K2Pt4SeS5 (Cm)

This crystal was built from RbPt2Se3 (R-3m) by replacing 83.3% of the Se by S in an ordered pattern, then replacing Rb by K.

We optimised the atoms and lattice with plane-wave HSE06 in VASP, keeping the symmetry. We then ran G0W0@HSE06 (VASP) on the result. For comparison we relaxed it with r2SCAN (VASP).

Computing times, on virtual CPUs of a shared Intel Xeon server
Method | k-points | One run
HSE06 (VASP) | 2×2×2 | 6.8 min on 8 CPUs
r2SCAN (VASP) | 5×5×5 | 3.7 min on 4 CPUs
SCAN (VASP) | 5×5×5 | 7.5 min on 2 CPUs
r2SCANh (VASP) | 2×2×2 | 3.5 min on 6 CPUs
G0W0@HSE06 (VASP) | 2×2×2 | 29 min on 16 CPUs
evGW0@r2SCAN (VASP) | 2×2×2 | 18 min on 16 CPUs
One run is the wall time to compute the 12-atom cell from scratch, at fixed geometry with those k-points, plus any analysis of its bands, orbitals and charges, which differs between methods. Semilocal runs correct the energies, forces and stresses of HSE06 (VASP) and r2SCANh (VASP) for a coarse k-mesh, and a single run's time leaves them out.

The G0W0@HSE06 gap is rough, as its basis and k-mesh aren't fully converged. Spin-orbit coupling is left out of the properties listed below, though the crystal holds Pt. The formation energy's elemental references include the S8 molecule. The HSE06 k-mesh is coarse, which can put its gap about 0.05 eV off.

Band gap (eV): HSE06 gives 2.05, G0W0@HSE06 gives 2.39, r2SCAN gives 1.27
Formation energy (eV/atom): HSE06 gives −0.828, r2SCAN gives −0.805
Volume per atom (Å³): HSE06 gives 23.84, r2SCAN gives 23.58
Harmonic-mean electron mass (m_e): HSE06 gives 0.453, r2SCAN gives 0.452

In HSE06 the gap is indirect; the valence edge is mainly Pt d and S p; the conduction edge is mainly Pt d and S p. The self-consistent evGW0@r2SCAN in the program VASP gives a band gap of 2.17 eV.

At 0 K, the machine-learned potential PET-OMat-S finds no imaginary vibration at the zone centre.

The crystal is monoclinic (Cm). Its primitive cell in extended XYZ format, in Å:
12
Lattice="3.6721 2.1201 6.5766 -3.4723 2.0826 6.4816 0.0674 -4.0485 6.4816" pbc="T T T"
S 1.909 -0.898 11.894
S -1.681 1.041 7.616
S 0.176 2.102 11.894
S 0.061 -1.976 7.616
S -1.588 -0.917 11.776
Se 1.818 1.049 7.834
K 0.174 0.1 3.814
K 0.26 0.15 15.774
Pt 0.262 0.151 19.52
Pt 0.124 -1.927 13.002
Pt 1.963 1.133 13.037
Pt -1.607 1.071 13.002